Relaxed structures: TaNb2VO10

The amount of N in TaNb2VO10 was varied, by putting it in place of one O atom (site 3 of 10) in cells of 28 and 14 atoms. In each cell the atoms and the lattice relaxed.

TaNb2VO10 (Pm), relaxed in LDA (VASP) (doubtful):
{"group": "Pm", "cell": {"a": 3.881, "b": 3.744, "c": 12.597, "beta": 90.09}, "sites": [["Nb", "1a", 0.955, 0, 0.1381], ["Nb", "1b", 0.0637, 0.5, 0.6555], ["O", "1a", 0.0047, 0, 0.3112], ["O", "1a", 0.0083, 0, 0.6958], ["O", "1a", 0.4887, 0, 0.1397], ["O", "1a", 0.4969, 0, 0.8484], ["O", "1a", 0.9935, 0, 0.9881], ["O", "1b", 0.0003, 0.5, 0.1811], ["O", "1b", 0.0147, 0.5, 0.5052], ["O", "1b", 0.5161, 0.5, 0.3511], ["O", "1b", 0.5266, 0.5, 0.6548], ["O", "1b", 0.9887, 0.5, 0.8244], ["Ta", "1b", 0.0329, 0.5, 0.3553], ["V", "1a", 0.91, 0, 0.8513]]}

TaNb2VO10 (Pm), relaxed in LAK (VASP):
{"group": "Pm", "cell": {"a": 4.004, "b": 3.772, "c": 12.758, "beta": 90.16}, "sites": [["Nb", "1a", 0.928, 0, 0.8628], ["Nb", "1b", 0.0806, 0.5, 0.3468], ["O", "1a", 0.0046, 0, 0.6871], ["O", "1a", 0.006, 0, 0.3044], ["O", "1a", 0.487, 0, 0.8615], ["O", "1a", 0.4999, 0, 0.1497], ["O", "1a", 0.9915, 0, 0.0111], ["O", "1b", 0.015, 0.5, 0.4955], ["O", "1b", 0.5179, 0.5, 0.6472], ["O", "1b", 0.5206, 0.5, 0.3471], ["O", "1b", 0.9872, 0.5, 0.1758], ["O", "1b", 0.9968, 0.5, 0.819], ["Ta", "1b", 0.0628, 0.5, 0.6445], ["V", "1a", 0.9022, 0, 0.1477]]}

TaNb2VO10 (Pm), relaxed in SCAN (GPAW):
{"group": "Pm", "cell": {"a": 3.973, "b": 3.762, "c": 12.576, "beta": 90.09}, "sites": [["Nb", "1a", 0.9278, 0, 0.8607], ["Nb", "1b", 0.081, 0.5, 0.3451], ["O", "1a", 0.0024, 0, 0.6872], ["O", "1a", 0.0074, 0, 0.3059], ["O", "1a", 0.4892, 0, 0.8603], ["O", "1a", 0.504, 0, 0.1498], ["O", "1a", 0.9932, 0, 0.011], ["O", "1b", 0.0124, 0.5, 0.4956], ["O", "1b", 0.5144, 0.5, 0.649], ["O", "1b", 0.5191, 0.5, 0.3463], ["O", "1b", 0.9897, 0.5, 0.1766], ["O", "1b", 0.9976, 0.5, 0.82], ["Ta", "1b", 0.0596, 0.5, 0.6446], ["V", "1a", 0.9022, 0, 0.1477]]}

N substituting for O (site 3 of 10) in TaNb2VO10 (Pm), 5% N, spin-polarized, relaxed in LDA (VASP):
28
Lattice="-3.8375 0.01 3.7826 3.8595 0.0258 3.8055 0.0186 12.6139 3.8543" pbc="T T T"
Ta 0.112 4.415 1.938
O 0.034 2.279 1.954
V -0.284 10.699 3.6
Nb -0.087 1.732 3.848
O 0.051 3.954 3.843
N 0.038 8.771 3.827
O -1.915 1.844 3.864
O 1.929 1.838 3.875
O 0.033 12.47 3.879
O 0.046 2.295 5.749
Ta 0.123 4.437 5.742
O -1.84 4.452 5.727
O 2.009 4.462 5.744
O -3.781 6.349 5.679
Nb 0.147 8.226 5.741
O -1.846 8.34 5.697
O 2.002 8.346 5.738
O 0.066 6.362 5.77
O -0.037 10.464 5.758
V -0.313 10.748 7.438
Nb -0.077 1.729 7.643
O 0.056 3.962 7.635
O 0.013 8.812 7.623
O -1.934 10.703 7.575
O 1.96 10.684 7.571
O 0.022 12.488 7.652
Nb 0.157 8.237 9.509
O -0.018 10.484 9.484

N substituting for O (site 3 of 10) in TaNb2VO10 (Pm), 10% N, relaxed in LDA (VASP) (doubtful):
14
Lattice="0.0091 0.0145 -3.8125 -3.8213 0.0017 0.0095 -0.0237 12.6267 -0.049" pbc="T T T"
N -3.822 8.862 -3.752
O -3.831 12.511 -3.826
O -1.979 10.687 -3.683
V -0.324 10.731 -3.503
O -1.898 4.494 -2.106
O -3.8 2.294 -2.029
Ta -3.813 4.41 -1.995
O -3.803 6.349 -1.881
Nb -3.772 8.199 -1.858
O -1.886 8.375 -1.811
O -0.104 10.559 -1.831
O -1.889 1.823 -0.22
Nb -3.782 1.699 -0.083
O -3.81 3.941 -0.116
